Relaxed structures: SrPd5

The amount of La in SrPd5 was varied, by putting it in place of one Sr atom in cells of 36 and 24 atoms. In each cell the atoms and the lattice relaxed.

La substituting for Sr in SrPd5 (P6/mmm), 16.7% La, relaxed in r2SCAN (VASP):
{"group": "P6/mmm", "cell": {"a": 9.365, "c": 8.821}, "sites": [["La", "1a", 0, 0, 0], ["Pd", "6i", 0, 0.5, 0.2447], ["Pd", "6j", 0, 0.3227, 0], ["Pd", "6k", 0, 0.3384, 0.5], ["Pd", "12o", 0.1663, 0.3326, 0.2527], ["Sr", "1b", 0, 0, 0.5], ["Sr", "2c", "1/3", "2/3", 0], ["Sr", "2d", "1/3", "2/3", 0.5]]}

La substituting for Sr in SrPd5 (P6/mmm), 16.7% La, relaxed in PBEsol (VASP):
{"group": "P6/mmm", "cell": {"a": 9.266, "c": 8.737}, "sites": [["La", "1a", 0, 0, 0], ["Pd", "6i", 0, 0.5, 0.2458], ["Pd", "6j", 0, 0.3247, 0], ["Pd", "6k", 0, 0.3372, 0.5], ["Pd", "12o", 0.1662, 0.3324, 0.2521], ["Sr", "1b", 0, 0, 0.5], ["Sr", "2c", "1/3", "2/3", 0], ["Sr", "2d", "1/3", "2/3", 0.5]]}

La substituting for Sr in SrPd5 (P6/mmm), 25% La, relaxed in r2SCAN (VASP):
{"group": "Fmmm", "cell": {"a": 8.833, "b": 10.804, "c": 18.703}, "sites": [["La", "4a", 0, 0, 0], ["Pd", "8d", 0.25, 0, 0.25], ["Pd", "8e", 0.25, 0.25, 0], ["Pd", "8i", 0, 0, 0.1628], ["Pd", "8i", 0, 0, 0.3321], ["Pd", "16m", 0, 0.2429, 0.082], ["Pd", "32p", 0.2468, 0.1248, 0.3755], ["Sr", "4b", 0, 0, 0.5], ["Sr", "8c", 0, 0.25, 0.25]]}

La substituting for Sr in SrPd5 (P6/mmm), 25% La, relaxed in PBEsol (VASP):
{"group": "Fmmm", "cell": {"a": 8.749, "b": 10.691, "c": 18.506}, "sites": [["La", "4a", 0, 0, 0], ["Pd", "8d", 0.25, 0, 0.25], ["Pd", "8e", 0.25, 0.25, 0], ["Pd", "8i", 0, 0, 0.1634], ["Pd", "8i", 0, 0, 0.3324], ["Pd", "16m", 0, 0.2439, 0.0821], ["Pd", "32p", 0.2473, 0.1247, 0.3755], ["Sr", "4b", 0, 0, 0.5], ["Sr", "8c", 0, 0.25, 0.25]]}
